Relaxed structures: CoAs2

In CoAs2, every Co atom was replaced by Rh or Ir. Each began in the structure of CoAs2, and the atoms and the lattice relaxed within its symmetry.

CoAs2 (P21/c), relaxed in r2SCAN:
{"group": "P2_1/c", "cell": {"a": 5.886, "b": 5.848, "c": 5.936, "beta": 115.76}, "sites": [["As", "4e", 0.1571, 0.6344, 0.3259], ["As", "4e", 0.346, 0.1323, 0.6336], ["Co", "4e", 0.2286, 0.5012, 0.7157]]}

RhAs2 (P21/c), relaxed in r2SCAN:
{"group": "P2_1/c", "cell": {"a": 6.092, "b": 6.105, "c": 6.178, "beta": 114.18}, "sites": [["As", "4e", 0.1615, 0.6291, 0.3183], ["As", "4e", 0.3434, 0.1274, 0.6311], ["Rh", "4e", 0.2278, 0.5009, 0.7115]]}

RhAs2 (P21/c), relaxed in PBEsol:
{"group": "P2_1/c", "cell": {"a": 6.051, "b": 6.073, "c": 6.149, "beta": 114.44}, "sites": [["As", "4e", 0.1614, 0.6302, 0.3163], ["As", "4e", 0.3436, 0.1294, 0.6282], ["Rh", "4e", 0.2274, 0.5003, 0.7094]]}

IrAs2 (P21/c), relaxed in r2SCAN:
{"group": "P2_1/c", "cell": {"a": 6.089, "b": 6.097, "c": 6.189, "beta": 112.88}, "sites": [["As", "4e", 0.1616, 0.6291, 0.3162], ["As", "4e", 0.3456, 0.1256, 0.6264], ["Ir", "4e", 0.2275, 0.5004, 0.7086]]}

IrAs2 (P21/c), held on the lattice of CoAs2, relaxed in r2SCAN:
{"group": "P2_1/c", "cell": {"a": 5.886, "b": 5.847, "c": 5.937, "beta": 115.78}, "sites": [["As", "4e", 0.1638, 0.6282, 0.3102], ["As", "4e", 0.3438, 0.1278, 0.6297], ["Ir", "4e", 0.2272, 0.0007, 0.2084]]}

IrAs2 (P21/c), held on the lattice of CoAs2, relaxed in PBEsol:
{"group": "P2_1/c", "cell": {"a": 5.847, "b": 5.804, "c": 5.907, "beta": 116.08}, "sites": [["As", "4e", 0.1642, 0.6282, 0.3082], ["As", "4e", 0.3439, 0.1293, 0.628], ["Ir", "4e", 0.2271, 0.0012, 0.2072]]}
